Relaxed structures: PtCu3

In PtCu3, one Cu atom in 24 was replaced by Li, Fe or Cd. All runs used one cell of 32 atoms, in which the atoms and the lattice relaxed.

PtCu3 (Pm-3m), relaxed in SOGGA (VASP):
{"group": "Pm-3m", "cell": {"a": 3.655}, "sites": [["Cu", "3c", 0, 0.5, 0.5], ["Pt", "1a", 0, 0, 0]]}

PtCu3 (Pm-3m), relaxed in r2SCAN+rVV10 (our DFT code):
{"group": "Pm-3m", "cell": {"a": 3.668}, "sites": [["Cu", "3c", 0, 0.5, 0.5], ["Pt", "1a", 0, 0, 0]]}

PtCu3 (Pm-3m), relaxed in HISS (our DFT code):
{"group": "Pm-3m", "cell": {"a": 3.707}, "sites": [["Cu", "3c", 0, 0.5, 0.5], ["Pt", "1a", 0, 0, 0]]}

PtCu3 (Pm-3m), relaxed in optB88-vdW (CP2K):
{"group": "Pm-3m", "cell": {"a": 3.75}, "sites": [["Cu", "3c", 0, 0.5, 0.5], ["Pt", "1a", 0, 0, 0]]}

Li substituting for Cu in PtCu3 (Pm-3m), 1 in 24, relaxed in r2SCAN (our DFT code):
{"group": "P4/mmm", "cell": {"a": 7.358, "c": 7.379}, "sites": [["Cu", "1b", 0, 0, 0.5], ["Cu", "1c", 0.5, 0.5, 0], ["Cu", "1d", 0.5, 0.5, 0.5], ["Cu", "2e", 0, 0.5, 0.5], ["Cu", "2f", 0, 0.5, 0], ["Cu", "8s", 0, 0.2518, 0.2512], ["Cu", "8t", 0.25, 0.5, 0.2495], ["Li", "1a", 0, 0, 0], ["Pt", "4j", 0.2485, 0.2485, 0], ["Pt", "4k", 0.2503, 0.2503, 0.5]]}

Li substituting for Cu in PtCu3 (Pm-3m), 1 in 24, relaxed in PBEsol (our DFT code):
{"group": "P4/mmm", "cell": {"a": 7.326, "c": 7.34}, "sites": [["Cu", "1b", 0, 0, 0.5], ["Cu", "1c", 0.5, 0.5, 0], ["Cu", "1d", 0.5, 0.5, 0.5], ["Cu", "2e", 0, 0.5, 0.5], ["Cu", "2f", 0, 0.5, 0], ["Cu", "8s", 0, 0.2515, 0.251], ["Cu", "8t", 0.25, 0.5, 0.2496], ["Li", "1a", 0, 0, 0], ["Pt", "4j", 0.2487, 0.2487, 0], ["Pt", "4k", 0.2502, 0.2502, 0.5]]}

Li substituting for Cu in PtCu3 (Pm-3m), 1 in 24, relaxed in SOGGA (VASP):
{"group": "P4/mmm", "cell": {"a": 7.303, "c": 7.318}, "sites": [["Cu", "1b", 0, 0, 0.5], ["Cu", "1c", 0.5, 0.5, 0], ["Cu", "1d", 0.5, 0.5, 0.5], ["Cu", "2e", 0, 0.5, 0.5], ["Cu", "2f", 0, 0.5, 0], ["Cu", "8s", 0, 0.2514, 0.251], ["Cu", "8t", 0.25, 0.5, 0.2496], ["Li", "1a", 0, 0, 0], ["Pt", "4j", 0.2488, 0.2488, 0], ["Pt", "4k", 0.2502, 0.2502, 0.5]]}

Li substituting for Cu in PtCu3 (Pm-3m), 1 in 24, relaxed in r2SCAN+rVV10 (our DFT code):
{"group": "P4/mmm", "cell": {"a": 7.327, "c": 7.349}, "sites": [["Cu", "1b", 0, 0, 0.5], ["Cu", "1c", 0.5, 0.5, 0], ["Cu", "1d", 0.5, 0.5, 0.5], ["Cu", "2e", 0, 0.5, 0.5], ["Cu", "2f", 0, 0.5, 0], ["Cu", "8s", 0, 0.2516, 0.2512], ["Cu", "8t", 0.25, 0.5, 0.2494], ["Li", "1a", 0, 0, 0], ["Pt", "4j", 0.2484, 0.2484, 0], ["Pt", "4k", 0.2504, 0.2504, 0.5]]}

Li substituting for Cu in PtCu3 (Pm-3m), 1 in 24, relaxed in HISS (our DFT code):
{"group": "P4/mmm", "cell": {"a": 7.406, "c": 7.432}, "sites": [["Cu", "1b", 0, 0, 0.5], ["Cu", "1c", 0.5, 0.5, 0], ["Cu", "1d", 0.5, 0.5, 0.5], ["Cu", "2e", 0, 0.5, 0.5], ["Cu", "2f", 0, 0.5, 0], ["Cu", "8s", 0, 0.2516, 0.2514], ["Cu", "8t", 0.2499, 0.5, 0.2497], ["Li", "1a", 0, 0, 0], ["Pt", "4j", 0.2487, 0.2487, 0], ["Pt", "4k", 0.2503, 0.2503, 0.5]]}

Li substituting for Cu in PtCu3 (Pm-3m), 1 in 24, relaxed in HSE06 (our DFT code):
{"group": "P4/mmm", "cell": {"a": 7.419, "c": 7.433}, "sites": [["Cu", "1b", 0, 0, 0.5], ["Cu", "1c", 0.5, 0.5, 0], ["Cu", "1d", 0.5, 0.5, 0.5], ["Cu", "2e", 0, 0.5, 0.5], ["Cu", "2f", 0, 0.5, 0], ["Cu", "8s", 0, 0.2514, 0.2511], ["Cu", "8t", 0.2499, 0.5, 0.2497], ["Li", "1a", 0, 0, 0], ["Pt", "4j", 0.2488, 0.2488, 0], ["Pt", "4k", 0.2503, 0.2503, 0.5]]}

Fe substituting for Cu in PtCu3 (Pm-3m), 1 in 24, spin-polarized, relaxed in r2SCAN (our DFT code):
{"group": "P4/mmm", "cell": {"a": 7.348, "c": 7.428}, "sites": [["Cu", "1b", 0, 0, 0.5], ["Cu", "1c", 0.5, 0.5, 0], ["Cu", "1d", 0.5, 0.5, 0.5], ["Cu", "2e", 0, 0.5, 0.5], ["Cu", "2f", 0, 0.5, 0], ["Cu", "8s", 0, 0.2507, 0.2532], ["Cu", "8t", 0.251, 0.5, 0.2486], ["Fe", "1a", 0, 0, 0], ["Pt", "4j", 0.2475, 0.2475, 0], ["Pt", "4k", 0.2514, 0.2514, 0.5]]}

Fe substituting for Cu in PtCu3 (Pm-3m), 1 in 24, spin-polarized, relaxed in PBEsol (our DFT code):
{"group": "P4/mmm", "cell": {"a": 7.317, "c": 7.38}, "sites": [["Cu", "1b", 0, 0, 0.5], ["Cu", "1c", 0.5, 0.5, 0], ["Cu", "1d", 0.5, 0.5, 0.5], ["Cu", "2e", 0, 0.5, 0.5], ["Cu", "2f", 0, 0.5, 0], ["Cu", "8s", 0, 0.2499, 0.2523], ["Cu", "8t", 0.2507, 0.5, 0.2486], ["Fe", "1a", 0, 0, 0], ["Pt", "4j", 0.2477, 0.2477, 0], ["Pt", "4k", 0.2512, 0.2512, 0.5]]}

Fe substituting for Cu in PtCu3 (Pm-3m), 1 in 24, spin-polarized, relaxed in SOGGA (VASP):
{"group": "P4/mmm", "cell": {"a": 7.293, "c": 7.357}, "sites": [["Cu", "1b", 0, 0, 0.5], ["Cu", "1c", 0.5, 0.5, 0], ["Cu", "1d", 0.5, 0.5, 0.5], ["Cu", "2e", 0, 0.5, 0.5], ["Cu", "2f", 0, 0.5, 0], ["Cu", "8s", 0, 0.25, 0.2523], ["Cu", "8t", 0.2507, 0.5, 0.2486], ["Fe", "1a", 0, 0, 0], ["Pt", "4j", 0.2477, 0.2477, 0], ["Pt", "4k", 0.2512, 0.2512, 0.5]]}

Fe substituting for Cu in PtCu3 (Pm-3m), 1 in 24, spin-polarized, relaxed in r2SCAN+rVV10 (our DFT code):
{"group": "P4/mmm", "cell": {"a": 7.318, "c": 7.397}, "sites": [["Cu", "1b", 0, 0, 0.5], ["Cu", "1c", 0.5, 0.5, 0], ["Cu", "1d", 0.5, 0.5, 0.5], ["Cu", "2e", 0, 0.5, 0.5], ["Cu", "2f", 0, 0.5, 0], ["Cu", "8s", 0, 0.2508, 0.2531], ["Cu", "8t", 0.2509, 0.5, 0.2487], ["Fe", "1a", 0, 0, 0], ["Pt", "4j", 0.2477, 0.2477, 0], ["Pt", "4k", 0.2514, 0.2514, 0.5]]}

Fe substituting for Cu in PtCu3 (Pm-3m), 1 in 24, spin-polarized, relaxed in HISS (our DFT code):
{"group": "P4/mmm", "cell": {"a": 7.411, "c": 7.464}, "sites": [["Cu", "1b", 0, 0, 0.5], ["Cu", "1c", 0.5, 0.5, 0], ["Cu", "1d", 0.5, 0.5, 0.5], ["Cu", "2e", 0, 0.5, 0.5], ["Cu", "2f", 0, 0.5, 0], ["Cu", "8s", 0, 0.2528, 0.2541], ["Cu", "8t", 0.2511, 0.5, 0.2491], ["Fe", "1a", 0, 0, 0], ["Pt", "4j", 0.2483, 0.2483, 0], ["Pt", "4k", 0.2514, 0.2514, 0.5]]}

Fe substituting for Cu in PtCu3 (Pm-3m), 1 in 24, spin-polarized, relaxed in HSE06 (our DFT code):
{"group": "P4/mmm", "cell": {"a": 7.398, "c": 7.5}, "sites": [["Cu", "1b", 0, 0, 0.5], ["Cu", "1c", 0.5, 0.5, 0], ["Cu", "1d", 0.5, 0.5, 0.5], ["Cu", "2e", 0, 0.5, 0.5], ["Cu", "2f", 0, 0.5, 0], ["Cu", "8s", 0, 0.2515, 0.2545], ["Cu", "8t", 0.2511, 0.5, 0.2484], ["Fe", "1a", 0, 0, 0], ["Pt", "4j", 0.2459, 0.2459, 0], ["Pt", "4k", 0.2516, 0.2516, 0.5]]}

Cd substituting for Cu in PtCu3 (Pm-3m), 1 in 24, relaxed in r2SCAN (our DFT code):
{"group": "P4/mmm", "cell": {"a": 7.434, "c": 7.371}, "sites": [["Cd", "1a", 0, 0, 0], ["Cu", "1b", 0, 0, 0.5], ["Cu", "1c", 0.5, 0.5, 0], ["Cu", "1d", 0.5, 0.5, 0.5], ["Cu", "2e", 0, 0.5, 0.5], ["Cu", "2f", 0, 0.5, 0], ["Cu", "8s", 0, 0.2589, 0.254], ["Cu", "8t", 0.2516, 0.5, 0.2525], ["Pt", "4j", 0.2563, 0.2563, 0], ["Pt", "4k", 0.2502, 0.2502, 0.5]]}

Cd substituting for Cu in PtCu3 (Pm-3m), 1 in 24, relaxed in PBEsol (our DFT code):
{"group": "P4/mmm", "cell": {"a": 7.4, "c": 7.332}, "sites": [["Cd", "1a", 0, 0, 0], ["Cu", "1b", 0, 0, 0.5], ["Cu", "1c", 0.5, 0.5, 0], ["Cu", "1d", 0.5, 0.5, 0.5], ["Cu", "2e", 0, 0.5, 0.5], ["Cu", "2f", 0, 0.5, 0], ["Cu", "8s", 0, 0.2584, 0.2537], ["Cu", "8t", 0.2516, 0.5, 0.2525], ["Pt", "4j", 0.2563, 0.2563, 0], ["Pt", "4k", 0.2502, 0.2502, 0.5]]}

Cd substituting for Cu in PtCu3 (Pm-3m), 1 in 24, relaxed in SOGGA (VASP):
{"group": "P4/mmm", "cell": {"a": 7.381, "c": 7.306}, "sites": [["Cd", "1a", 0, 0, 0], ["Cu", "1b", 0, 0, 0.5], ["Cu", "1c", 0.5, 0.5, 0], ["Cu", "1d", 0.5, 0.5, 0.5], ["Cu", "2e", 0, 0.5, 0.5], ["Cu", "2f", 0, 0.5, 0], ["Cu", "8s", 0, 0.2583, 0.2537], ["Cu", "8t", 0.2516, 0.5, 0.2526], ["Pt", "4j", 0.2565, 0.2565, 0], ["Pt", "4k", 0.2502, 0.2502, 0.5]]}

Cd substituting for Cu in PtCu3 (Pm-3m), 1 in 24, relaxed in r2SCAN+rVV10 (our DFT code):
{"group": "P4/mmm", "cell": {"a": 7.404, "c": 7.337}, "sites": [["Cd", "1a", 0, 0, 0], ["Cu", "1b", 0, 0, 0.5], ["Cu", "1c", 0.5, 0.5, 0], ["Cu", "1d", 0.5, 0.5, 0.5], ["Cu", "2e", 0, 0.5, 0.5], ["Cu", "2f", 0, 0.5, 0], ["Cu", "8s", 0, 0.2587, 0.2538], ["Cu", "8t", 0.2516, 0.5, 0.2526], ["Pt", "4j", 0.2563, 0.2563, 0], ["Pt", "4k", 0.2502, 0.2502, 0.5]]}

Cd substituting for Cu in PtCu3 (Pm-3m), 1 in 24, relaxed in HISS (our DFT code):
{"group": "P4/mmm", "cell": {"a": 7.475, "c": 7.425}, "sites": [["Cd", "1a", 0, 0, 0], ["Cu", "1b", 0, 0, 0.5], ["Cu", "1c", 0.5, 0.5, 0], ["Cu", "1d", 0.5, 0.5, 0.5], ["Cu", "2e", 0, 0.5, 0.5], ["Cu", "2f", 0, 0.5, 0], ["Cu", "8s", 0, 0.2579, 0.2542], ["Cu", "8t", 0.2518, 0.5, 0.252], ["Pt", "4j", 0.2554, 0.2554, 0], ["Pt", "4k", 0.2505, 0.2505, 0.5]]}

Cd substituting for Cu in PtCu3 (Pm-3m), 1 in 24, relaxed in HSE06 (our DFT code):
{"group": "P4/mmm", "cell": {"a": 7.485, "c": 7.436}, "sites": [["Cd", "1a", 0, 0, 0], ["Cu", "1b", 0, 0, 0.5], ["Cu", "1c", 0.5, 0.5, 0], ["Cu", "1d", 0.5, 0.5, 0.5], ["Cu", "2e", 0, 0.5, 0.5], ["Cu", "2f", 0, 0.5, 0], ["Cu", "8s", 0, 0.258, 0.2542], ["Cu", "8t", 0.2517, 0.5, 0.2521], ["Pt", "4j", 0.2556, 0.2556, 0], ["Pt", "4k", 0.2505, 0.2505, 0.5]]}

Cd substituting for Cu in PtCu3 (Pm-3m), 1 in 24, relaxed in optB88-vdW (CP2K):
{"group": "P4/mmm", "cell": {"a": 7.569, "c": 7.501}, "sites": [["Cd", "1a", 0, 0, 0], ["Cu", "1b", 0, 0, 0.5], ["Cu", "1c", 0.5, 0.5, 0], ["Cu", "1d", 0.5, 0.5, 0.5], ["Cu", "2e", 0, 0.5, 0.5], ["Cu", "2f", 0, 0.5, 0], ["Cu", "8s", 0, 0.259, 0.2534], ["Cu", "8t", 0.2515, 0.5, 0.2525], ["Pt", "4j", 0.2563, 0.2563, 0], ["Pt", "4k", 0.25, 0.25, 0.5]]}
